Tetragonal Fe4In3C2 from first principles

The starting structure is that of Ru4Al3B2 (P4/mmm), with Ru replaced by Fe, Al replaced by In, and B replaced by C.

Method
VASP relaxed the atoms and the lattice in PBE, with PBE PAW potentials (C, Fe_pv, In_d), a 520 eV cutoff, Gaussian smearing of 0.1 eV and 3×3×9 k-points along the computed cell's own vectors. The spins are collinear and spin–orbit coupling is left out, so no moment has an orbital part. An atom's moment is the part within a sphere round it, so the atoms' moments needn't add up to the cell's. In a test, such moments on V to Ni lay typically 0.2 to 0.4 μB from measured ordered moments. In a test, a search of spin orders like the one below ended with antiparallel spins for three in four known antiferromagnets, and with parallel ones for seven in eight ferromagnets.

Computing times, on virtual CPUs of a shared Intel Xeon server
Method | k-points | Work | Runs | Total CPU time
PBE (VASP) | 3×3×9 | 1 cell of 18 atoms, relaxed | 7 | 8.9 h
A total includes any relaxation, mostly from another method's geometry, and further runs for band edges, spin states, other properties or references, whose cells and meshes can differ.

A machine-learned potential finds that the relaxed structure, once disturbed, distorts and gains about 304 meV per atom or more. The PBE formation energy is against the pure elements, each relaxed by the same method, and has no fitted corrections. In a test on known compounds, such values lay typically 0.05 eV per atom from measured enthalpies, and over 0.18 in one case of ten.

Structure
The crystal is tetragonal, P4/mmm (No. 123), with a = 9.241 Å, c = 2.864 Å. These and the sites are of the conventional cell, and the computed one has 18 atoms.

Element | Site | Position | Spin moment in PBE (μB)
C | 4k | 0.3189, 0.3189, 1/2 | −0.07
Fe | 4j | 0.2267, 0.2267, 0 | 1.19
Fe | 4n | 0.2516, 1/2, 0 | 2.21
In | 1b | 0, 0, 1/2 | 0.02
In | 1d | 1/2, 1/2, 1/2 | −0.07
In | 4m | 0, 0.3432, 1/2 | −0.02

Results
Net spin moment of the 18-atom cell: PBE gives 13.09 μB
Formation energy: PBE gives 0.542 eV/atom
Volume: PBE gives 13.59 Å³ per atom

In PBE the state given has parallel spins, and no gap or one of under 0.1 eV. Its spins started with sizes of 3 μB on Fe. The crystal was first relaxed from a start with parallel spins, and two other patterns of signs were then tried at that geometry. The first state is the one given. The nearest other had antiparallel spins that don't cancel, with a net moment of 6.50 μB for this cell, and lay 46 meV per atom of Fe above it. An order that wasn't tried may lie lower. The relaxation kept the symmetry of the atoms and their starting spins. Any distortions of under 0.02 Å were then averaged out.

As the formation energy is positive, the crystal is unstable against its elements in this method.